Relaxed structures: ZrIr2

In ZrIr2, one Zr atom in 8 was replaced by Nb or Ta. All runs used one cell of 24 atoms, in which the atoms and the lattice relaxed.

ZrIr2 (I41/amd), relaxed in r2SCAN:
{"group": "I4_1/amd", "origin": 2, "cell": {"a": 3.954, "c": 24.86}, "sites": [["Ir", "8e", 0, 0.25, 0.1248], ["Ir", "8e", 0, 0.25, 0.7934], ["Zr", "8e", 0, 0.25, 0.2984]]}

ZrIr2 (I41/amd), relaxed in PBEsol:
{"group": "I4_1/amd", "origin": 2, "cell": {"a": 3.934, "c": 24.656}, "sites": [["Ir", "8e", 0, 0.25, 0.1249], ["Ir", "8e", 0, 0.25, 0.7934], ["Zr", "8e", 0, 0.25, 0.2981]]}

ZrIr2 (I41/amd), relaxed in HSE06:
{"group": "I4_1/amd", "origin": 2, "cell": {"a": 3.937, "c": 24.766}, "sites": [["Ir", "8e", 0, 0.25, 0.1251], ["Ir", "8e", 0, 0.25, 0.2934], ["Zr", "8e", 0, 0.25, 0.7986]]}

ZrIr2 (I41/amd), relaxed in HISS:
{"group": "I4_1/amd", "origin": 2, "cell": {"a": 3.928, "c": 24.704}, "sites": [["Ir", "8e", 0, 0.25, 0.1251], ["Ir", "8e", 0, 0.25, 0.2934], ["Zr", "8e", 0, 0.25, 0.7986]]}

Nb substituting for Zr in ZrIr2 (I41/amd), 1 in 8, relaxed in r2SCAN:
24
Lattice="-3.9474 3.948 0 -3.9469 -3.9475 0 1.9735 1.9738 12.3795" pbc="T T T"
Zr -3.947 0 1.895
Zr 0 0 1.903
Ir -1.973 -1.974 2.007
Ir -1.974 1.974 2.008
Ir -5.923 -0.006 4.167
Ir -1.971 0.006 4.167
Zr -3.935 -1.97 4.301
Zr -3.96 1.971 4.301
Ir -1.973 -1.974 6.208
Ir -3.947 0 6.214
Ir 0 0 6.211
Ir -1.974 1.974 6.187
Zr -3.929 1.976 8.11
Zr -0.019 1.972 8.11
Ir -1.975 0.007 8.238
Ir -1.973 3.941 8.238
Ir -3.947 0 10.362
Ir 0 0 10.363
Zr -1.973 -1.974 10.475
Nb -1.974 1.974 10.508
Ir -1.974 0.017 12.329
Ir -3.926 1.974 12.342
Ir -0.022 1.974 12.342
Ir -1.974 3.931 12.329

Nb substituting for Zr in ZrIr2 (I41/amd), 1 in 8, relaxed in PBEsol:
24
Lattice="-3.9279 3.9274 0 -3.9277 -3.9271 0 1.9638 1.9635 12.2788" pbc="T T T"
Zr -3.928 0 1.887
Zr 0 0 1.893
Ir -1.964 -1.964 1.99
Ir -1.964 1.964 1.991
Ir -5.894 -0.004 4.135
Ir -1.962 0.005 4.135
Zr -3.919 -1.961 4.258
Zr -3.937 1.961 4.258
Ir -1.964 1.964 6.141
Ir -1.964 -1.964 6.156
Ir -3.928 0 6.159
Ir 0 0 6.157
Zr -3.914 1.965 8.05
Zr -0.014 1.962 8.05
Ir -1.965 0.01 8.17
Ir -1.963 3.917 8.17
Ir -3.928 0 10.278
Ir 0 0 10.279
Zr -1.964 -1.964 10.384
Nb -1.964 1.964 10.411
Ir -1.964 0.016 12.234
Ir -3.907 1.964 12.241
Ir -0.021 1.964 12.241
Ir -1.964 3.911 12.234

Nb substituting for Zr in ZrIr2 (I41/amd), 1 in 8, relaxed in HSE06:
24
Lattice="-3.9293 3.9301 0 -3.9289 -3.9297 0 1.9644 1.9648 12.3345" pbc="T T T"
Zr -3.929 0 1.881
Zr 0 0 1.892
Ir -1.964 -1.965 2.001
Ir -1.965 1.965 2.003
Ir -5.896 -0.007 4.151
Ir -1.962 0.007 4.151
Zr -3.915 -1.961 4.291
Zr -3.943 1.961 4.291
Ir -1.964 -1.965 6.188
Ir -3.929 0 6.189
Ir 0 0 6.185
Ir -1.965 1.965 6.166
Zr -3.91 1.968 8.075
Zr -0.019 1.962 8.075
Ir -1.966 0.007 8.208
Ir -1.963 3.923 8.208
Ir -3.929 0 10.322
Ir 0 0 10.323
Zr -1.964 -1.965 10.441
Nb -1.965 1.965 10.481
Ir -1.965 0.016 12.285
Ir -3.908 1.965 12.296
Ir -0.021 1.965 12.296
Ir -1.965 3.914 12.285

Ta substituting for Zr in ZrIr2 (I41/amd), 1 in 8, relaxed in r2SCAN:
24
Lattice="-3.9476 3.9454 0 -3.9473 -3.945 0 1.9736 1.9725 12.3822" pbc="T T T"
Zr -3.947 0 1.895
Zr 0 0 1.902
Ir -1.974 -1.973 2.007
Ir -1.974 1.973 2.007
Ir -5.924 -0.005 4.168
Ir -1.971 0.005 4.168
Zr -3.937 -1.969 4.302
Zr -3.958 1.97 4.302
Ir -1.974 -1.973 6.209
Ir -3.947 0 6.215
Ir 0 0 6.212
Ir -1.974 1.973 6.189
Zr -3.934 1.975 8.112
Zr -0.014 1.971 8.112
Ir -1.975 0.016 8.242
Ir -1.973 3.929 8.242
Ir -3.947 0 10.362
Ir 0 0 10.362
Zr -1.974 -1.973 10.478
Ta -1.974 1.973 10.51
Ir -1.974 0.017 12.331
Ir -3.928 1.973 12.346
Ir -0.02 1.973 12.346
Ir -1.974 3.929 12.331

Ta substituting for Zr in ZrIr2 (I41/amd), 1 in 8, relaxed in PBEsol:
24
Lattice="-3.9285 3.9255 0 -3.9282 -3.9252 0 1.9641 1.9626 12.2829" pbc="T T T"
Zr -3.928 0 1.888
Zr 0 0 1.893
Ir -1.964 -1.963 1.991
Ir -1.964 1.963 1.991
Ir -5.894 -0.004 4.136
Ir -1.962 0.004 4.136
Zr -3.921 -1.96 4.26
Zr -3.936 1.96 4.26
Ir -1.964 1.963 6.143
Ir -1.964 -1.963 6.158
Ir -3.928 0 6.161
Ir 0 0 6.159
Zr -3.919 1.964 8.051
Zr -0.009 1.961 8.051
Ir -1.965 0.018 8.174
Ir -1.964 3.908 8.174
Ir -3.928 0 10.279
Ir 0 0 10.28
Zr -1.964 -1.963 10.388
Ta -1.964 1.963 10.413
Ir -1.964 0.015 12.239
Ir -3.91 1.963 12.247
Ir -0.018 1.963 12.247
Ir -1.964 3.91 12.239

Ta substituting for Zr in ZrIr2 (I41/amd), 1 in 8, relaxed in HSE06:
24
Lattice="-3.9301 3.9289 0 -3.9298 -3.9286 0 1.9649 1.9643 12.3386" pbc="T T T"
Zr -3.93 0 1.882
Zr 0 0 1.892
Ir -1.965 -1.964 2.002
Ir -1.965 1.964 2.003
Ir -5.897 -0.005 4.152
Ir -1.963 0.006 4.152
Zr -3.919 -1.961 4.292
Zr -3.941 1.961 4.292
Ir -1.965 -1.964 6.189
Ir -3.93 0 6.19
Ir 0 0 6.187
Ir -1.965 1.964 6.169
Zr -3.917 1.967 8.076
Zr -0.013 1.962 8.076
Ir -1.967 0.015 8.212
Ir -1.964 3.913 8.212
Ir -3.93 0 10.323
Ir 0 0 10.323
Zr -1.965 -1.964 10.446
Ta -1.965 1.964 10.48
Ir -1.965 0.015 12.291
Ir -3.912 1.964 12.303
Ir -0.018 1.964 12.303
Ir -1.965 3.914 12.291

Ta substituting for Zr in ZrIr2 (I41/amd), 1 in 8, relaxed in HISS:
24
Lattice="-3.9203 3.9195 0 -3.9204 -3.9197 0 1.9602 1.9598 12.3048" pbc="T T T"
Zr -3.92 0 1.877
Zr 0 0 1.886
Ir -1.96 -1.96 1.995
Ir -1.96 1.96 1.995
Ir -5.882 -0.005 4.143
Ir -1.958 0.005 4.143
Zr -3.909 -1.957 4.279
Zr -3.931 1.957 4.279
Ir -1.96 -1.96 6.173
Ir -3.92 0 6.173
Ir 0 0 6.17
Ir -1.96 1.96 6.153
Zr -3.907 1.962 8.055
Zr -0.013 1.958 8.055
Ir -1.962 0.016 8.188
Ir -1.959 3.903 8.188
Ir -3.92 0 10.296
Ir 0 0 10.296
Zr -1.96 -1.96 10.418
Ta -1.96 1.96 10.452
Ir -1.96 0.015 12.258
Ir -3.902 1.96 12.269
Ir -0.018 1.96 12.269
Ir -1.96 3.905 12.258
